Computed properties of CrNb3C2N2 (P3m1)

This crystal was derived from TaNb3C2N2 (P3m1; itself made from NbN by substitution) by replacing Ta by Cr.

r2SCAN: meta-GGA DFT (our DFT code), gave the structure
HSE06: hybrid DFT (our DFT code), relaxed for itself
PBEsol: plane-wave DFT (our DFT code), relaxed for itself
HSE12+SOC: hybrid DFT (our DFT code), at the r2SCAN geometry

Computing times, on virtual CPUs of a shared AMD EPYC server
Method | k-points | One run
r2SCAN (our DFT code) | 15×15×4 | 66 s on 1 CPU
r2SCAN (VASP) | 15×15×4 | not given
PBEsol (our DFT code) | 15×15×4 | 44 s on 1 CPU
r2SCAN+rVV10 (our DFT code) | 15×15×4 | 50 s on 1 CPU
HSE12+SOC (our DFT code) | 12×12×3 | 2.9 min on 16 CPUs
HSE06 (our DFT code) | 12×12×3 | 56 s on 4 CPUs
RPA@r2SCAN (VASP) | n/a | not given
One run is the wall time to compute the 8-atom cell from scratch, at fixed geometry with those k-points, plus any analysis of its bands, orbitals and charges, which differs between methods. The RPA's time for a cell covers about twenty starts of its program, on the primitive cell and several k-meshes, which count as one run.

The properties listed below are for a state with no moment on Cr. The formation energy's elemental references include diamond-cubic C. HSE06 tends to make a metal's bands too wide and its moments too large, so a GGA is often nearer to measurement. HSE12+SOC tends to make a metal's bands too wide and its moments too large, so a GGA is often nearer to measurement. HSE12 is a refit of the screened hybrid HSE06, with more exact exchange. The density of states is a broadened average over interpolated bands, and can be 20% or more from the value at the Fermi level itself.

The crystal is trigonal (P3m1). Its primitive cell in POSCAR format:
CrNb3C2N2
1.0
2.9303 0 0
-1.4652 2.5377 0
0 0 11.2404
C N Nb Cr
2 2 3 1
Direct
0.6667 0.3333 0.2516
0.6667 0.3333 0.5197
0.6667 0.3333 0.9922
0.6667 0.3333 0.7394
0 0 0.1249
0 0 0.38
0 0 0.8666
0 0 0.6257

Method | Formation energy (eV/atom) | Volume per atom (Å³) | Density of states at E_F (states/eV per atom)
r2SCAN | −0.614 | 10.45 | 0.31
HSE06 | −0.458 | 10.23 | 0.20
PBEsol | −0.644 | 10.24 | 0.34
HSE12+SOC | n/a | n/a | 0.19

It has no band gap in r2SCAN, and the states at the Fermi level are mainly Nb d. It has none in HSE12+SOC or HSE06 either. GAM in the program VASP disagrees on the formation energy, giving 0.070 eV/atom.

At 0 K, the machine-learned potential MACE-MPA-0 finds no imaginary vibration in a supercell of 32 atoms. The RPA's numerical error is about 5 meV per atom in a crystal with a clear gap and 15 in one without, or at times three times that, so it doesn't resolve smaller differences. Its formation energies count from magnetic elements whose own energies can be 0.1 to 0.2 eV per atom off. In RPA@r2SCAN (VASP), at the r2SCAN geometry, this crystal's formation energy from the elements is −0.579 eV/atom.